Relaxed structures: Y6CoSn2

In Y6CoSn2, one Sn atom in 6 was replaced by Al or Cd. All runs used one cell of 27 atoms, in which the atoms and the lattice relaxed.

Y6CoSn2 (P31m), relaxed in r2SCAN:
{"group": "P31m", "cell": {"a": 8.185, "c": 4.221}, "sites": [["Co", "1a", 0, 0, 0.0001], ["Sn", "2b", "1/3", "2/3", 0.4999], ["Y", "3c", 0, 0.2348, 0.5], ["Y", "3c", 0, 0.5959, 0]]}

Y6CoSn2 (P31m), relaxed in PBEsol:
{"group": "P31m", "cell": {"a": 8.172, "c": 4.051}, "sites": [["Co", "1a", 0, 0, 0.9999], ["Sn", "2b", "1/3", "2/3", 0.5], ["Y", "3c", 0, 0.4034, 0], ["Y", "3c", 0, 0.7651, 0.5]]}

Al substituting for Sn in Y6CoSn2 (P31m), 1 in 6, relaxed in r2SCAN:
{"group": "R3", "cell": {"a": 14.724, "c": 11.664}, "sites": [["Al", "3a", 0, 0, 0.1382], ["Co", "9b", 0.0138, 0.6992, 0.6689], ["Sn", "3a", 0, 0, 0.4942], ["Sn", "3a", 0, 0, 0.8635], ["Sn", "9b", 0.0075, 0.3392, 0.1651], ["Y", "9b", 0.0736, 0.5911, 0.8331], ["Y", "9b", 0.077, 0.8243, 0.4865], ["Y", "9b", 0.0793, 0.5868, 0.5181], ["Y", "9b", 0.188, 0.0538, 0.3216], ["Y", "9b", 0.1927, 0.0663, 0.67], ["Y", "9b", 0.1947, 0.4514, 0.6714]]}

Al substituting for Sn in Y6CoSn2 (P31m), 1 in 6, relaxed in PBEsol:
{"group": "R3", "cell": {"a": 14.596, "c": 11.347}, "sites": [["Al", "3a", 0, 0, 0.4743], ["Co", "9b", 0.012, 0.6931, 0.0019], ["Sn", "3a", 0, 0, 0.1941], ["Sn", "3a", 0, 0, 0.8281], ["Sn", "9b", 0.0063, 0.3387, 0.4986], ["Y", "9b", 0.0736, 0.5897, 0.1664], ["Y", "9b", 0.0769, 0.8248, 0.8216], ["Y", "9b", 0.0793, 0.5866, 0.849], ["Y", "9b", 0.1892, 0.0549, 0.6561], ["Y", "9b", 0.1938, 0.0671, 0.0032], ["Y", "9b", 0.1965, 0.4536, 0.0043]]}

Cd substituting for Sn in Y6CoSn2 (P31m), 1 in 6, relaxed in r2SCAN:
{"group": "R3", "cell": {"a": 14.7, "c": 11.77}, "sites": [["Cd", "3a", 0, 0, 0.1379], ["Co", "9b", 0.0159, 0.7031, 0.6694], ["Sn", "3a", 0, 0, 0.4919], ["Sn", "3a", 0, 0, 0.8602], ["Sn", "9b", 0.0083, 0.3394, 0.1656], ["Y", "9b", 0.0693, 0.5907, 0.8338], ["Y", "9b", 0.0788, 0.8257, 0.4851], ["Y", "9b", 0.0794, 0.827, 0.8535], ["Y", "9b", 0.1878, 0.053, 0.3208], ["Y", "9b", 0.1901, 0.0645, 0.6698], ["Y", "9b", 0.1933, 0.4495, 0.672]]}

Cd substituting for Sn in Y6CoSn2 (P31m), 1 in 6, relaxed in PBEsol:
{"group": "R3", "cell": {"a": 14.571, "c": 11.444}, "sites": [["Cd", "3a", 0, 0, 0.4719], ["Co", "9b", 0.0151, 0.6974, 0.0026], ["Sn", "3a", 0, 0, 0.1911], ["Sn", "3a", 0, 0, 0.828], ["Sn", "9b", 0.0071, 0.3387, 0.4988], ["Y", "9b", 0.0697, 0.5895, 0.1673], ["Y", "9b", 0.0779, 0.8255, 0.8198], ["Y", "9b", 0.0799, 0.8271, 0.1848], ["Y", "9b", 0.1879, 0.0535, 0.6556], ["Y", "9b", 0.1919, 0.0655, 0.0032], ["Y", "9b", 0.1955, 0.4515, 0.0042]]}
